Crystal record: FeMgIn3 (Pm-3m)

This crystal was modelled from CoIn4 (Pm-3m) by replacing 25% of the In by Mg in an ordered pattern, then replacing Co by Fe.

Structure relaxed by r2SCAN in our DFT code. Also run on that structure: G0W0@PBEsol (VASP). Relaxed separately: PBEsol (our DFT code) and the machine-learned potential PET-OMat-S.

Computing times, on virtual CPUs of a shared AMD EPYC server
Method | k-points | One run
r2SCAN (our DFT code) | 8×8×8 | 30 s on 1 CPU
r2SCAN (VASP) | 8×8×8 | not given
PBEsol (our DFT code) | 8×8×8 | 21 s on 1 CPU
r2SCAN (our DFT code, second run) | 8×8×8 | 19 s on 1 CPU
OFR2 (VASP) | 8×8×8 | not given
HSE06 (our DFT code) | 7×7×7 | 40 s on 4 CPUs
G0W0@PBEsol (VASP) | 6×6×6 | not given
PET-OMat-S | n/a | under 1 s on 1 CPU
PBEsol+DMFT (w2dynamics) | 12×12×12 | not given
One run is the wall time to compute the 5-atom cell from scratch, at fixed geometry with those k-points, plus any analysis of its bands, orbitals and charges, which differs between methods. G0W0@PBEsol (VASP) takes its exchange and screening from every second k-point along each axis. DMFT's k-points and times are for primitive cells, which can have fewer atoms, and one run covers its bands and all the iterations of its loop.

A machine-learned potential finds that this structure, once disturbed, distorts and gains at least 146 meV per atom. The properties listed below are for a state without spin. A further run found that under PBEsol a magnetic state lies lower, so the missing moment comes from the set-up and isn't that functional's prediction. Bulk FeMgIn3 was computed without spin, since parallel spins gain little or nothing in it. At its relaxed geometry under PBEsol, an antiparallel start keeps its moments and ends about 35 meV per magnetic atom lower, so the moment, gap and stability given are not the ground state's. The density of states is a broadened average over interpolated bands, and can be 20% or more from the value at the Fermi level itself.

data_FeMgIn3
_symmetry_space_group_name_H-M 'Pm-3m'
_symmetry_Int_Tables_number 221
_cell_length_a 4.937
_cell_length_b 4.937
_cell_length_c 4.937
_cell_angle_alpha 90
_cell_angle_beta 90
_cell_angle_gamma 90
loop_
_atom_site_label
_atom_site_fract_x
_atom_site_fract_y
_atom_site_fract_z
Fe1 0 0 0
Mg1 0.5 0.5 0.5
In1 0 0 0.5

Property | r2SCAN | G0W0@PBEsol | PBEsol | PET-OMat-S
Formation energy (eV/atom) | 0.350 | n/a | 0.227 | 0.213
Volume per atom (Å³) | 24.07 | n/a | 23.73 | 25.13
Bulk modulus (GPa) | n/a | n/a | n/a | 44
Density of states at E_F (states/eV per atom) | 0.56 | 1.34 | 0.57 | n/a
Highest phonon at Γ (cm⁻¹) | n/a | n/a | 303 | 289

It has no band gap in r2SCAN. It has none in HSE06 either. Dynamical mean-field theory (PBEsol+DMFT in w2dynamics; U = 6.6 eV and J = 0.82 eV on Fe d) describes the paramagnet at 600 K. Such results depend on U and J. The paramagnet is a Fermi liquid. It has a mass enhancement of 1.6 and unscreened d moments of up to 0.8 μB.

At 0 K, PBEsol finds it unstable, with imaginary vibration at the zone centre (down to 29i cm⁻¹). In r2SCAN it is unstable against its elements, as long as it has no moment.